Relaxed structures: W2Mo2P5As3

Hydrostatic pressure was applied to W2Mo2P5As3. The atoms and the lattice relaxed at each pressure.

W2Mo2P5As3 (Cm), relaxed in PBEsol (GPAW):
{"group": "Cm", "cell": {"a": 15.234, "b": 3.179, "c": 10.153, "beta": 131.67}, "sites": [["As", "2a", 0.2033, 0, 0.5531], ["As", "2a", 0.2991, 0.5, 0.3959], ["As", "2a", 0.4261, 0.5, 0.8701], ["Mo", "2a", 0.0924, 0.5, 0.5978], ["Mo", "2a", 0.4062, 0, 0.1555], ["P", "2a", 0.0668, 0, 0.2513], ["P", "2a", 0.0693, 0, 0.7627], ["P", "2a", 0.2022, 0, 0.0522], ["P", "2a", 0.2903, 0.5, 0.9005], ["P", "2a", 0.4371, 0.5, 0.3721], ["W", "2a", 0.0949, 0.5, 0.0939], ["W", "2a", 0.4123, 0, 0.661]]}

W2Mo2P5As3 (Cm), at 1.5 GPa, relaxed in r2SCAN (VASP):
{"group": "Cm", "cell": {"a": 15.272, "b": 3.205, "c": 10.19, "beta": 131.77}, "sites": [["As", "2a", 0.0729, 0, 0.1293], ["As", "2a", 0.1989, 0, 0.6026], ["As", "2a", 0.2986, 0.5, 0.4495], ["Mo", "2a", 0.0938, 0.5, 0.844], ["Mo", "2a", 0.4076, 0, 0.4019], ["P", "2a", 0.0627, 0, 0.6273], ["P", "2a", 0.2069, 0, 0.0983], ["P", "2a", 0.3007, 0.5, 0.9509], ["P", "2a", 0.4315, 0.5, 0.2377], ["P", "2a", 0.4334, 0.5, 0.7487], ["W", "2a", 0.088, 0.5, 0.3388], ["W", "2a", 0.405, 0, 0.9051]]}

W2Mo2P5As3 (Cm), at 1.5 GPa, relaxed in PBEsol (GPAW):
{"group": "Cm", "cell": {"a": 15.196, "b": 3.169, "c": 10.123, "beta": 131.65}, "sites": [["As", "2a", 0.0741, 0, 0.13], ["As", "2a", 0.2012, 0, 0.6044], ["As", "2a", 0.2965, 0.5, 0.4466], ["Mo", "2a", 0.0937, 0.5, 0.8445], ["Mo", "2a", 0.4077, 0, 0.4024], ["P", "2a", 0.0631, 0, 0.6281], ["P", "2a", 0.2101, 0, 0.0997], ["P", "2a", 0.2974, 0.5, 0.9474], ["P", "2a", 0.4305, 0.5, 0.237], ["P", "2a", 0.433, 0.5, 0.7485], ["W", "2a", 0.0876, 0.5, 0.339], ["W", "2a", 0.4051, 0, 0.9063]]}

W2Mo2P5As3 (Cm), at 3 GPa, relaxed in r2SCAN (VASP):
{"group": "Cm", "cell": {"a": 15.233, "b": 3.195, "c": 10.16, "beta": 131.75}, "sites": [["As", "2a", 0.2017, 0, 0.5508], ["As", "2a", 0.3008, 0.5, 0.3972], ["As", "2a", 0.4268, 0.5, 0.8706], ["Mo", "2a", 0.0924, 0.5, 0.598], ["Mo", "2a", 0.4062, 0, 0.1559], ["P", "2a", 0.0668, 0, 0.2515], ["P", "2a", 0.0687, 0, 0.7626], ["P", "2a", 0.1997, 0, 0.0495], ["P", "2a", 0.2927, 0.5, 0.9014], ["P", "2a", 0.4371, 0.5, 0.3726], ["W", "2a", 0.095, 0.5, 0.0948], ["W", "2a", 0.412, 0, 0.6612]]}

W2Mo2P5As3 (Cm), at 3 GPa, relaxed in PBEsol (GPAW):
{"group": "Cm", "cell": {"a": 15.159, "b": 3.16, "c": 10.093, "beta": 131.62}, "sites": [["As", "2a", 0.2038, 0, 0.5537], ["As", "2a", 0.2986, 0.5, 0.3954], ["As", "2a", 0.4256, 0.5, 0.8699], ["Mo", "2a", 0.0923, 0.5, 0.5974], ["Mo", "2a", 0.4063, 0, 0.1554], ["P", "2a", 0.0671, 0, 0.2518], ["P", "2a", 0.0698, 0, 0.7633], ["P", "2a", 0.203, 0, 0.0529], ["P", "2a", 0.2895, 0.5, 0.9], ["P", "2a", 0.4367, 0.5, 0.3717], ["W", "2a", 0.0948, 0.5, 0.0935], ["W", "2a", 0.4124, 0, 0.6609]]}

W2Mo2P5As3 (Cm), at 6 GPa, relaxed in r2SCAN (VASP):
{"group": "Cm", "cell": {"a": 15.159, "b": 3.177, "c": 10.104, "beta": 131.7}, "sites": [["As", "2a", 0.2022, 0, 0.5513], ["As", "2a", 0.3003, 0.5, 0.3967], ["As", "2a", 0.4264, 0.5, 0.8704], ["Mo", "2a", 0.0923, 0.5, 0.5978], ["Mo", "2a", 0.4063, 0, 0.1558], ["P", "2a", 0.0671, 0, 0.252], ["P", "2a", 0.0692, 0, 0.7631], ["P", "2a", 0.2005, 0, 0.0501], ["P", "2a", 0.292, 0.5, 0.9009], ["P", "2a", 0.4368, 0.5, 0.3722], ["W", "2a", 0.0949, 0.5, 0.0945], ["W", "2a", 0.4121, 0, 0.6612]]}

W2Mo2P5As3 (Cm), at 6 GPa, relaxed in PBEsol (GPAW):
{"group": "Cm", "cell": {"a": 15.089, "b": 3.142, "c": 10.037, "beta": 131.56}, "sites": [["As", "2a", 0.0749, 0, 0.1303], ["As", "2a", 0.2019, 0, 0.6051], ["As", "2a", 0.2957, 0.5, 0.4457], ["Mo", "2a", 0.0936, 0.5, 0.8447], ["Mo", "2a", 0.4079, 0, 0.4029], ["P", "2a", 0.0637, 0, 0.6286], ["P", "2a", 0.2112, 0, 0.1004], ["P", "2a", 0.2963, 0.5, 0.9464], ["P", "2a", 0.4298, 0.5, 0.2361], ["P", "2a", 0.4325, 0.5, 0.7477], ["W", "2a", 0.0875, 0.5, 0.3391], ["W", "2a", 0.4052, 0, 0.9069]]}
